Trigonal NaCdFeF6 from first principles

The starting structure is that of NaCaAlF6 (P321), with Al replaced by Fe, and Ca replaced by Cd.

VASP relaxed the atoms and the lattice in PBE+U, with PBE PAW potentials (F, Na_pv, Fe_pv, Cd), a 520 eV cutoff, Gaussian smearing of 0.05 eV, U = 5.3 eV on Fe d and 3×3×5 k-points along the computed cell's own vectors. r2SCAN was run once at that geometry, with no U, from the same starting spins. The spins are collinear and spin–orbit coupling is left out, so no moment has an orbital part. An atom's moment is the part within a sphere round it, so the atoms' moments needn't add up to the cell's. In a test, such moments on V to Ni lay typically 0.2 to 0.4 μB from measured ordered moments. In a test, a search of spin orders like the one below ended with antiparallel spins for three in four known antiferromagnets, and with parallel ones for seven in eight ferromagnets.

Computing times, on virtual CPUs of a shared Intel Xeon server
Method | k-points | Work | Runs | Total CPU time
PBE+U (VASP) | 3×3×5 | 1 cell of 27 atoms, relaxed | 4 | 2.8 h
r2SCAN (VASP) | 3×3×5 | 1 cell of 27 atoms, fixed geometry | 1 | 1.7 h
A total includes any relaxation, mostly from another method's geometry, and further runs for band edges, spin states, other properties or references, whose cells and meshes can differ.

The PBE+U formation energy is against the pure elements, each relaxed by the same method but with no U on Fe. It includes the fitted corrections of Wang et al. (2021) that the Materials Project uses: −0.462 eV for each F and −2.256 eV for each Fe. In a test on known compounds, such values lay typically 0.05 eV per atom from measured enthalpies, and over 0.18 in one case of ten. It doesn't show whether the crystal is stable against other compounds.

Property | Method and value
Net spin moment of the 27-atom cell | PBE+U gives 15.00 μB, r2SCAN gives 15.00 μB
Formation energy | PBE+U gives −2.718 eV/atom
Volume | PBE+U gives 14.21 Å³ per atom

In PBE+U the state given has parallel spins, and a gap at the computed k-points. Its spins started with sizes of 5 μB on Fe. The crystal was first relaxed from a start with parallel spins, and two other patterns of signs were then tried at that geometry. The first state is the one given. The nearest other had antiparallel spins that don't cancel, with a net moment of 5.00 μB for this cell, and lay within 1 meV per atom of Fe of it, above or below. So small a difference leaves the true order open. The relaxation kept the symmetry of the atoms and their starting spins. Any distortions of under 0.02 Å were then averaged out.

The crystal is trigonal (P321). Its 27-atom cell in POSCAR format:
NaCdFeF6
1.0
9.3146 0 0
-4.6573 8.0667 0
0 0 5.1064
F Na Fe Cd
18 3 3 3
Direct
0.7814 0.249 0.2864
0.751 0.5324 0.2864
0.4676 0.2186 0.2864
0.5324 0.751 0.7136
0.2186 0.4676 0.7136
0.249 0.7814 0.7136
0.4154 0.5495 0.2746
0.4505 0.8659 0.2746
0.1341 0.5846 0.2746
0.9153 0.1172 0.7878
0.8828 0.7981 0.7878
0.2019 0.0847 0.7878
0.7981 0.8828 0.2122
0.0847 0.2019 0.2122
0.1172 0.9153 0.2122
0.5495 0.4154 0.7254
0.5846 0.1341 0.7254
0.8659 0.4505 0.7254
0 0.7077 0.5
0.7077 0 0.5
0.2923 0.2923 0.5
0.6667 0.3333 0.5048
0.3333 0.6667 0.4952
0 0 0
0.6328 0.6328 0
0 0.3672 0
0.3672 0 0

Spin moments in μB, in the same order of atoms:
PBE+U: 0.08 0.08 0.08 0.08 0.08 0.08 0.08 0.08 0.08 0.08 0.08 0.08 0.08 0.08 0.08 0.08 0.08 0.08 0.00 0.00 0.00 4.43 4.43 4.43 0.01 0.01 0.01
r2SCAN: 0.10 0.10 0.10 0.10 0.10 0.10 0.09 0.09 0.09 0.10 0.10 0.10 0.10 0.10 0.10 0.09 0.09 0.09 0.00 0.00 0.00 4.29 4.29 4.29 0.01 0.01 0.01